Mg2ZnSn5O8 (Pmm2)

This crystal was derived from Mg3Sn5O8 (P4mm; itself made from SnO by substitution) by replacing 33.3% of the Mg by Zn in an ordered pattern.

Method
r2SCAN+rVV10: meta-GGA DFT (our DFT code), gave the structure
G0W0@r2SCAN: many-body GW (VASP), at the r2SCAN+rVV10 geometry
rVV10: plane-wave DFT (our DFT code), relaxed for itself

Computing times, on virtual CPUs of a shared Intel Xeon server
Method | k-points | One run
r2SCAN+rVV10 (our DFT code) | 5×5×3 | 1.9 min on 6 CPUs
rVV10 (our DFT code) | 5×5×3 | 2.8 min on 2 CPUs
r2SCAN (our DFT code) | 5×5×3 | 7.6 min on 2 CPUs
RS-DDH (VASP) | 3×3×2 | not given
HSE06 (our DFT code) | 3×3×2 | 8.5 min on 2 CPUs
G0W0@r2SCAN (VASP) | 2×2×2 | not given
One run is the wall time to compute the 16-atom cell from scratch, at fixed geometry with those k-points, plus any analysis of its bands, orbitals and charges, which differs between methods. One run of RS-DDH (VASP) leaves out the run for its permittivity. Semilocal runs correct the energies, forces and stresses of HSE06 (our DFT code) for a coarse k-mesh, and a single run's time leaves them out.

The G0W0@r2SCAN gap is rough, as its basis and k-mesh aren't fully converged.

Properties
Band gap (eV): r2SCAN+rVV10 gives 1.22, G0W0@r2SCAN gives 1.76, rVV10 gives 1.33
Formation energy (eV/atom): r2SCAN+rVV10 gives −1.643, rVV10 gives −1.636
Volume per atom (Å³): r2SCAN+rVV10 gives 16.43, rVV10 gives 17.32
Harmonic-mean electron mass (m_e): r2SCAN+rVV10 gives 0.554
Harmonic-mean hole mass (m_e): r2SCAN+rVV10 gives 1.83, rVV10 gives 1.66

In r2SCAN+rVV10 the gap is indirect; the valence edge is mainly Sn s and O p; the conduction edge is mainly Sn p and Mg s.

Structure
The crystal is orthorhombic (Pmm2). Its primitive cell in POSCAR format:
Mg2ZnSn5O8
1.0
5.4557 0 0
0 5.452 0
0 0 8.8369
O Zn Mg Sn
8 1 2 5
Direct
0.2513 0.2508 0.0116
0.2513 0.7492 0.0116
0.2481 0.2472 0.4811
0.2481 0.7528 0.4811
0.7487 0.7492 0.0116
0.7487 0.2508 0.0116
0.7519 0.7528 0.4811
0.7519 0.2472 0.4811
0 0.5 0.4318
0.5 0 0.4288
0 0 0.0611
0 0.5 0.8835
0.5 0.5 0.6029
0.5 0.5 0.1325
0.5 0 0.8832
0 0 0.6054